Relaxed structures: RuAl

The outermost plane of Al on both faces of a (110) film of RuAl was replaced by Si, Ti or Ta. The film has 10 atoms in its cell. They relaxed, at the in-plane lattice that an earlier step gave it.

A (110) film of RuAl, about 11 Å thick, relaxed in PBE (GPAW):
10
Lattice="3.0036 0 0 0 4.2477 0 0 0 21.4946" pbc="T T F"
Ru 1.502 0 6.517
Al 0 2.124 6.518
Al 0 0 8.62
Ru 1.502 2.124 8.643
Ru 1.502 0 10.747
Al 0 2.124 10.747
Al 0 0 12.875
Ru 1.502 2.124 12.852
Ru 1.502 0 14.977
Al 0 2.124 14.977

A (110) film of RuAl, about 11 Å thick, relaxed in r2SCAN (VASP):
10
Lattice="3.0036 0 0 0 4.2477 0 0 0 21.4946" pbc="T T F"
Ru 1.502 0 6.558
Al 0 2.124 6.598
Al 0 0 8.638
Ru 1.502 2.124 8.673
Ru 1.502 0 10.747
Al 0 2.124 10.747
Ru 1.502 2.124 12.821
Al 0 0 12.857
Ru 1.502 0 14.936
Al 0 2.124 14.896

A (110) film of RuAl, about 11 Å thick, with Si for the outermost Al, relaxed in PBE (GPAW):
10
Lattice="3.0036 0 0 0 4.2477 0 0 0 21.4601" pbc="T T F"
Ru 1.502 0 6.499
Si 0 2.124 6.626
Al 0 0 8.623
Ru 1.502 2.124 8.581
Ru 1.502 0 10.73
Al 0 2.124 10.73
Al 0 0 12.837
Ru 1.502 2.124 12.879
Si 0 2.124 14.834
Ru 1.502 0 14.961

A (110) film of RuAl, about 11 Å thick, with Ti for the outermost Al, relaxed in PBE (GPAW):
10
Lattice="3.0036 0 0 0 4.2477 0 0 0 21.4601" pbc="T T F"
Ru 1.502 0 6.479
Ti 0 2.124 6.478
Al 0 0 8.627
Ru 1.502 2.124 8.562
Ru 1.502 0 10.73
Al 0 2.124 10.73
Al 0 0 12.834
Ru 1.502 2.124 12.898
Ru 1.502 0 14.981
Ti 0 2.124 14.982

A (110) film of RuAl, about 11 Å thick, with Ta for the outermost Al, relaxed in PBE (GPAW):
10
Lattice="3.0036 0 0 0 4.2477 0 0 0 21.4601" pbc="T T F"
Ta 0 2.124 6.394
Ru 1.502 0 6.456
Ru 1.502 2.124 8.542
Al 0 0 8.635
Ru 1.502 0 10.73
Al 0 2.124 10.73
Al 0 0 12.825
Ru 1.502 2.124 12.918
Ru 1.502 0 15.004
Ta 0 2.124 15.066

A (110) film of RuAl, about 11 Å thick, with Ta for the outermost Al, relaxed in r2SCAN (VASP):
10
Lattice="3.0036 0 0 0 4.2477 0 0 0 21.4601" pbc="T T F"
Ta 0 2.124 6.449
Ru 1.502 0 6.505
Ru 1.502 2.124 8.569
Al 0 0 8.661
Ru 1.502 0 10.73
Al 0 2.124 10.73
Al 0 0 12.799
Ru 1.502 2.124 12.891
Ru 1.502 0 14.955
Ta 0 2.124 15.012
